Relaxed structures: TaRh2

In TaRh2, a fraction x of the Rh atoms was replaced by Ni. Every composition used one cell of 6 atoms with 4 of these sites, and the atoms and the lattice relaxed.

TaRh2 (C2/m), relaxed in PBEsol (our DFT code):
{"group": "C2/m", "cell": {"a": 4.687, "b": 8.434, "c": 2.799, "beta": 126.65}, "sites": [["Rh", "4g", 0, 0.3344, 0], ["Ta", "2a", 0, 0, 0]]}

TaRh2 (started in C2/m), relaxed in optPBE-vdW (VASP):
{"group": "Immm", "cell": {"a": 2.857, "b": 3.777, "c": 8.602}, "sites": [["Rh", "4i", 0, 0, 0.3361], ["Ta", "2a", 0, 0, 0]]}

TaRh2 (C2/m), relaxed in r2SCAN (VASP):
{"group": "C2/m", "cell": {"a": 4.675, "b": 8.58, "c": 2.856, "beta": 127.63}, "sites": [["Rh", "4g", 0, 0.3369, 0], ["Ta", "2a", 0, 0, 0]]}

TaRh2 (C2/m), relaxed in HISS (our DFT code):
{"group": "C2/m", "cell": {"a": 4.556, "b": 8.806, "c": 2.933, "beta": 130.04}, "sites": [["Rh", "4g", 0, 0.3437, 0], ["Ta", "2a", 0, 0, 0]]}

TaRh2 (C2/m), relaxed in HSE06 (our DFT code):
{"group": "C2/m", "cell": {"a": 4.607, "b": 8.677, "c": 2.912, "beta": 129.14}, "sites": [["Rh", "4g", 0, 0.3413, 0], ["Ta", "2a", 0, 0, 0]]}

TaRh2 (started in C2/m), relaxed in vdW-DF2 (SIESTA):
{"group": "Immm", "cell": {"a": 2.963, "b": 3.75, "c": 8.961}, "sites": [["Rh", "4i", 0, 0, 0.3405], ["Ta", "2a", 0, 0, 0]]}

Ta2NiRh3 (C2), unstable to distortion according to a learned potential, relaxed in optPBE-vdW (VASP):
{"group": "C2", "cell": {"a": 4.663, "b": 8.504, "c": 4.655, "beta": 101.91}, "sites": [["Ni", "2b", 0, 0.8336, 0.5], ["Rh", "2a", 0, 0.341, 0], ["Rh", "2a", 0, 0.6692, 0], ["Rh", "2b", 0, 0.1585, 0.5], ["Ta", "2a", 0, 0.9992, 0], ["Ta", "2b", 0, 0.4984, 0.5]]}

Ta2NiRh3 (C2), unstable to distortion according to a learned potential, relaxed in r2SCAN (VASP):
{"group": "C2", "cell": {"a": 4.609, "b": 8.464, "c": 4.6, "beta": 100.86}, "sites": [["Ni", "2b", 0, 0.8342, 0.5], ["Rh", "2a", 0, 0.3418, 0], ["Rh", "2a", 0, 0.6688, 0], ["Rh", "2b", 0, 0.1577, 0.5], ["Ta", "2a", 0, 0.9991, 0], ["Ta", "2b", 0, 0.4982, 0.5]]}

TaNiRh (C2), relaxed in PBEsol (our DFT code):
{"group": "C2", "cell": {"a": 4.496, "b": 8.252, "c": 3.11, "beta": 133.77}, "sites": [["Ni", "2a", 0, 0.3405, 0], ["Rh", "2a", 0, 0.665, 0], ["Ta", "2a", 0, 0.9946, 0]]}

TaNiRh (started in C2), relaxed in optPBE-vdW (VASP):
{"group": "Imm2", "cell": {"a": 3.158, "b": 3.298, "c": 8.362}, "sites": [["Ni", "2a", 0, 0, 0.3408], ["Rh", "2a", 0, 0, 0.6643], ["Ta", "2a", 0, 0, 0.9949]]}

Ta2Ni3Rh (Amm2), relaxed in optPBE-vdW (VASP):
{"group": "Amm2", "cell": {"a": 4.542, "b": 4.557, "c": 8.126}, "sites": [["Ni", "2a", 0, 0, 0.3324], ["Ni", "2b", 0.5, 0, 0.1666], ["Ni", "2b", 0.5, 0, 0.8425], ["Rh", "2a", 0, 0, 0.6622], ["Ta", "2a", 0, 0, 0.9993], ["Ta", "2b", 0.5, 0, 0.497]]}

Ta2Ni3Rh (Amm2), relaxed in r2SCAN (VASP):
{"group": "Amm2", "cell": {"a": 4.49, "b": 4.505, "c": 8.065}, "sites": [["Ni", "2a", 0, 0, 0.3323], ["Ni", "2b", 0.5, 0, 0.167], ["Ni", "2b", 0.5, 0, 0.842], ["Rh", "2a", 0, 0, 0.663], ["Ta", "2a", 0, 0, 0.9992], ["Ta", "2b", 0.5, 0, 0.4964]]}

Ta2Ni3Rh (Amm2), relaxed in HISS (our DFT code):
{"group": "Amm2", "cell": {"a": 4.459, "b": 4.478, "c": 8.028}, "sites": [["Ni", "2a", 0, 0, 0.3333], ["Ni", "2b", 0.5, 0, 0.1665], ["Ni", "2b", 0.5, 0, 0.8428], ["Rh", "2a", 0, 0, 0.6614], ["Ta", "2a", 0, 0, 0], ["Ta", "2b", 0.5, 0, 0.496]]}

Ta2Ni3Rh (Amm2), relaxed in HSE06 (our DFT code):
{"group": "Amm2", "cell": {"a": 4.477, "b": 4.498, "c": 8.048}, "sites": [["Ni", "2a", 0, 0, 0.3331], ["Ni", "2b", 0.5, 0, 0.1665], ["Ni", "2b", 0.5, 0, 0.8427], ["Rh", "2a", 0, 0, 0.6615], ["Ta", "2a", 0, 0, 0.9999], ["Ta", "2b", 0.5, 0, 0.4963]]}

Ta2Ni3Rh (Amm2), relaxed in vdW-DF2 (SIESTA):
{"group": "Amm2", "cell": {"a": 4.602, "b": 4.619, "c": 8.281}, "sites": [["Ni", "2a", 0, 0, 0.3329], ["Ni", "2b", 0.5, 0, 0.1657], ["Ni", "2b", 0.5, 0, 0.8442], ["Rh", "2a", 0, 0, 0.6619], ["Ta", "2a", 0, 0, 0.9994], ["Ta", "2b", 0.5, 0, 0.4959]]}

TaNi2 (Fmmm), relaxed in PBEsol (our DFT code):
{"group": "Fmmm", "cell": {"a": 4.434, "b": 4.435, "c": 7.793}, "sites": [["Ni", "8i", 0, 0, 0.3334], ["Ta", "4a", 0, 0, 0]]}

TaNi2 (started in Fmmm), relaxed in optPBE-vdW (VASP):
{"group": "I4/mmm", "cell": {"a": 3.185, "c": 7.899}, "sites": [["Ni", "4e", 0, 0, 0.3341], ["Ta", "2a", 0, 0, 0]]}

TaNi2 (started in Fmmm), relaxed in r2SCAN (VASP):
{"group": "I4/mmm", "cell": {"a": 3.148, "c": 7.827}, "sites": [["Ni", "4e", 0, 0, 0.3335], ["Ta", "2a", 0, 0, 0]]}

TaNi2 (Fmmm), relaxed in HISS (our DFT code):
{"group": "Fmmm", "cell": {"a": 4.432, "b": 4.434, "c": 7.758}, "sites": [["Ni", "8i", 0, 0, 0.3345], ["Ta", "4a", 0, 0, 0]]}

TaNi2 (Fmmm), relaxed in HSE06 (our DFT code):
{"group": "Fmmm", "cell": {"a": 4.451, "b": 4.452, "c": 7.792}, "sites": [["Ni", "8i", 0, 0, 0.3344], ["Ta", "4a", 0, 0, 0]]}

TaNi2 (Fmmm), relaxed in vdW-DF2 (SIESTA):
{"group": "Fmmm", "cell": {"a": 4.544, "b": 4.546, "c": 8.039}, "sites": [["Ni", "8i", 0, 0, 0.3338], ["Ta", "4a", 0, 0, 0]]}
